Relaxed structures: InAuAs2

One point defect at a time was put into InAuAs2: As vacancy; In-on-As antisite; Au vacancy. The perfect cell has 36 atoms. Its lattice was held, and the atoms relaxed.

InAuAs2 (C2/m), relaxed in PBEsol:
{"group": "C2/m", "cell": {"a": 11.538, "b": 3.676, "c": 4.259, "beta": 107.15}, "sites": [["As", "4i", 0.2294, 0, 0.1735], ["Au", "2a", 0, 0, 0], ["In", "2d", 0, 0.5, 0.5]]}

A neutral As vacancy in InAuAs2 (C2/m), 36-atom cell, relaxed in PBEsol:
35
Lattice="7.0206 5.5146 -4.0776 -7.0206 5.5146 4.0776 3.2661 5.5146 8.1359" pbc="T T T"
As 3.379 5.515 -0.736
As 3.322 9.314 -0.494
Au 5.815 9.115 -0.054
Au 0.036 3.669 0.013
Au 0.036 7.36 0.013
As 2.479 3.68 0.695
As 2.479 7.35 0.695
In -0.531 1.762 1.979
In 5.146 7.371 2.046
In -0.531 9.267 1.979
In -0.572 5.515 2.07
As 7.725 11.029 3.28
As 2.102 5.515 3.403
As 2.05 9.197 3.425
As 2.05 12.861 3.425
As -3.699 7.23 3.583
Au -1.206 7.429 4.023
Au 4.516 9.286 4.005
Au 4.516 12.772 4.005
Au -1.23 11.029 4.087
As 1.181 3.69 4.842
As 1.181 7.339 4.842
As 6.942 9.221 4.762
As 1.174 11.029 4.875
In -2.673 5.515 5.699
In 4.081 7.396 6.107
In -1.874 9.173 6.124
In 3.916 11.029 6.133
As 0.867 9.182 7.444
As 0.867 12.876 7.444
Au 3.187 5.515 7.983
Au -2.468 11.029 8.149
As -0.078 7.323 8.839
As -0.028 11.029 8.848
In -2.94 9.148 10.184

A neutral In-on-As antisite in InAuAs2 (C2/m), 36-atom cell, relaxed in PBEsol:
36
Lattice="7.0206 5.5146 -4.0776 -7.0206 5.5146 4.0776 3.2661 5.5146 8.1359" pbc="T T T"
In 6.378 7.334 -2.058
As 3.342 5.515 -0.706
As 3.377 9.106 -0.723
As 2.443 3.69 0.687
As 2.443 7.339 0.687
In -0.629 5.515 2.023
In 5.138 7.373 2.024
In -0.643 9.21 2.019
As 2.096 5.515 3.318
As 7.713 11.029 3.276
As -3.644 7.437 3.354
As 2.098 9.233 3.382
As 2.098 12.826 3.382
Au -1.225 3.656 4.047
Au -1.225 7.373 4.047
Au 10.118 11.029 4.018
Au 4.51 9.167 4.098
Au -1.247 11.029 4.086
Au 4.51 12.891 4.098
As 1.191 3.704 4.758
As 1.191 7.325 4.758
As 6.938 9.181 4.775
As 1.17 11.029 4.832
In -4.675 5.515 4.945
In -1.826 5.515 6.099
In 3.964 7.309 6.142
In -1.883 9.171 6.102
In 3.913 11.029 6.116
As 0.841 9.177 7.414
As 0.841 12.881 7.414
Au 3.271 9.181 8.131
Au -2.491 11.029 8.119
Au 3.271 12.877 8.131
As -0.053 11.029 8.819
As -0.082 7.362 8.853
In -3.057 9.234 10.22

A neutral In-on-As antisite in InAuAs2 (C2/m), 36-atom cell, relaxed in r2SCAN:
36
Lattice="7.0628 5.526 -4.2234 -7.0628 5.526 4.2234 3.2485 5.526 8.3625" pbc="T T T"
In 6.359 7.35 -2.159
As 3.342 5.526 -0.697
As 3.367 9.139 -0.663
Au 5.822 9.172 -0.056
Au 0.002 3.681 -0.001
Au 0.002 7.371 -0.001
As 2.455 3.711 0.681
As 2.455 7.341 0.681
In -0.66 5.526 2.095
In 5.161 7.377 2.067
In -0.704 9.228 2.065
As 2.09 5.526 3.431
As 7.711 11.052 3.376
As 2.106 9.265 3.467
As 2.106 12.839 3.467
As -3.696 7.439 3.56
Au 10.148 11.052 4.104
Au -1.241 7.406 4.168
Au 4.518 9.188 4.199
Au -1.265 11.052 4.202
Au 4.518 12.916 4.199
As 1.202 3.688 4.822
As 1.202 7.364 4.822
As 6.96 9.204 4.846
As 1.18 11.052 4.899
In -4.72 5.526 5.138
In -1.812 5.526 6.262
In 3.97 7.328 6.32
In -1.902 9.201 6.291
In 3.898 11.052 6.278
As 0.803 9.203 7.659
As 0.803 12.901 7.659
Au -2.529 11.052 8.379
As -0.103 7.374 9.07
As -0.074 11.052 9.061
In -3.093 9.25 10.544

A neutral Au vacancy in InAuAs2 (C2/m), 36-atom cell, relaxed in PBEsol:
{"group": "C2/m", "cell": {"a": 16.238, "b": 11.029, "c": 11.058, "beta": 128.32}, "sites": [["As", "4i", 0.0187, 0, 0.7931], ["As", "4i", 0.1484, 0.5, 0.8771], ["As", "4i", 0.1848, 0.5, 0.4539], ["As", "8j", 0.0189, 0.3335, 0.7893], ["As", "8j", 0.1477, 0.1662, 0.8775], ["As", "8j", 0.1859, 0.1669, 0.4581], ["Au", "4g", 0, 0.3342, 0], ["Au", "4i", 0.1696, 0.5, 0.6686], ["Au", "8j", 0.1696, 0.1725, 0.6703], ["In", "2c", 0, 0, 0.5], ["In", "4h", 0, 0.3356, 0.5], ["In", "4i", 0.1686, 0.5, 0.1672], ["In", "8j", 0.1542, 0.1546, 0.1554]]}

A neutral Au vacancy in InAuAs2 (C2/m), 36-atom cell, relaxed in r2SCAN:
{"group": "C2/m", "cell": {"a": 16.458, "b": 11.052, "c": 11.111, "beta": 127.25}, "sites": [["As", "4i", 0.0201, 0, 0.7836], ["As", "4i", 0.1452, 0.5, 0.8748], ["As", "4i", 0.1867, 0.5, 0.4565], ["As", "8j", 0.0215, 0.3327, 0.7919], ["As", "8j", 0.145, 0.1656, 0.8744], ["As", "8j", 0.1891, 0.1665, 0.4607], ["Au", "4g", 0, 0.3311, 0], ["Au", "4i", 0.1678, 0.5, 0.6676], ["Au", "8j", 0.17, 0.1705, 0.6702], ["In", "2c", 0, 0, 0.5], ["In", "4h", 0, 0.3339, 0.5], ["In", "4i", 0.1661, 0.5, 0.1667], ["In", "8j", 0.1591, 0.1576, 0.1585]]}
